Relaxed structures: WMoO6

Sheets with different numbers of (001) layers were taken from layered WMoO6, stacked as in the bulk. Indices refer to the conventional cell of the ordered crystal (Pm). Each sheet stands free in vacuum, and its atoms and in-plane lattice relaxed.

WMoO6 (Pm), relaxed in rev-vdW-DF2 (VASP):
{"group": "Pm", "cell": {"a": 3.842, "b": 3.74, "c": 7.292, "beta": 103.57}, "sites": [["Mo", "1b", 0.3506, 0.5, 0.2915], ["O", "1a", 0.095, 0, 0.6707], ["O", "1a", 0.446, 0, 0.3678], ["O", "1a", 0.725, 0, 0.947], ["O", "1b", 0.2756, 0.5, 0.0554], ["O", "1b", 0.5611, 0.5, 0.6337], ["O", "1b", 0.9099, 0.5, 0.3284], ["W", "1a", 0.6368, 0, 0.7056]]}

A sheet of WMoO6 (Pm), 1 layer, relaxed in rev-vdW-DF2 (VASP):
8
Lattice="3.7238 0 0 0 3.824 0 0 0 19.3198" pbc="T T F"
O 0 2.857 6.47
W 0 2.912 8.176
O 0 0.919 8.447
O 1.862 2.767 8.715
O 0 2.789 10.634
O 1.862 0.804 10.899
Mo 1.862 2.565 11.165
O 1.862 2.671 12.842

A sheet of WMoO6 (Pm), 2 layers, relaxed in rev-vdW-DF2 (VASP):
16
Lattice="3.7292 0 0 0 3.8315 0 0 0 26.4065" pbc="T T F"
O 0 2.865 6.416
W 0 2.923 8.121
O 0 0.923 8.387
O 1.865 2.775 8.658
O 0 2.792 10.564
O 1.865 0.804 10.831
Mo 1.865 2.562 11.091
O 1.865 2.673 12.77
O 0 0.745 13.63
W 0 0.807 15.336
O 0 2.63 15.602
O 1.865 0.648 15.87
O 0 0.665 17.776
O 1.865 2.508 18.046
Mo 1.865 0.436 18.306
O 1.865 0.549 19.983
